Relaxed structures: Cd3HgS4

In Cd3HgS4, every S atom was replaced by Se or Te. Each began in the structure of Cd3HgS4, and the atoms and the lattice relaxed within its symmetry.

Cd3HgS4 (P3m1), relaxed in r2SCAN:
{"group": "P3m1", "cell": {"a": 4.173, "c": 13.562}, "sites": [["Cd", "1b", "1/3", "2/3", 0.9998], ["Cd", "1c", "2/3", "1/3", 0.2485], ["Cd", "1c", "2/3", "1/3", 0.7506], ["Hg", "1b", "1/3", "2/3", 0.501], ["S", "1b", "1/3", "2/3", 0.1879], ["S", "1b", "1/3", "2/3", 0.6904], ["S", "1c", "2/3", "1/3", 0.4368], ["S", "1c", "2/3", "1/3", 0.9389]]}

Cd3HgSe4 (P3m1), relaxed in r2SCAN:
{"group": "P3m1", "cell": {"a": 4.349, "c": 14.184}, "sites": [["Cd", "1b", "1/3", "2/3", 0.0001], ["Cd", "1c", "2/3", "1/3", 0.2489], ["Cd", "1c", "2/3", "1/3", 0.7508], ["Hg", "1b", "1/3", "2/3", 0.5011], ["Se", "1b", "1/3", "2/3", 0.1878], ["Se", "1b", "1/3", "2/3", 0.69], ["Se", "1c", "2/3", "1/3", 0.4368], ["Se", "1c", "2/3", "1/3", 0.9386]]}

Cd3HgTe4 (P3m1), relaxed in r2SCAN:
{"group": "P3m1", "cell": {"a": 4.635, "c": 15.197}, "sites": [["Cd", "1b", "1/3", "2/3", 0.0006], ["Cd", "1c", "2/3", "1/3", 0.2502], ["Cd", "1c", "2/3", "1/3", 0.7506], ["Hg", "1b", "1/3", "2/3", 0.5009], ["Te", "1b", "1/3", "2/3", 0.1878], ["Te", "1b", "1/3", "2/3", 0.6885], ["Te", "1c", "2/3", "1/3", 0.4375], ["Te", "1c", "2/3", "1/3", 0.938]]}

Cd3HgSe4 (P3m1), held on the lattice of Cd3HgS4, relaxed in r2SCAN:
{"group": "P3m1", "cell": {"a": 4.173, "c": 13.563}, "sites": [["Cd", "1b", "1/3", "2/3", 0.9999], ["Cd", "1c", "2/3", "1/3", 0.2484], ["Cd", "1c", "2/3", "1/3", 0.7508], ["Hg", "1b", "1/3", "2/3", 0.5013], ["Se", "1b", "1/3", "2/3", 0.1878], ["Se", "1b", "1/3", "2/3", 0.6905], ["Se", "1c", "2/3", "1/3", 0.4364], ["Se", "1c", "2/3", "1/3", 0.9389]]}

Cd3HgSe4 (P3m1), held on the lattice of Cd3HgS4, relaxed in PBEsol:
{"group": "P3m1", "cell": {"a": 4.133, "c": 13.446}, "sites": [["Cd", "1b", "1/3", "2/3", 0.9999], ["Cd", "1c", "2/3", "1/3", 0.2483], ["Cd", "1c", "2/3", "1/3", 0.751], ["Hg", "1b", "1/3", "2/3", 0.5013], ["Se", "1b", "1/3", "2/3", 0.1878], ["Se", "1b", "1/3", "2/3", 0.6904], ["Se", "1c", "2/3", "1/3", 0.4363], ["Se", "1c", "2/3", "1/3", 0.9389]]}
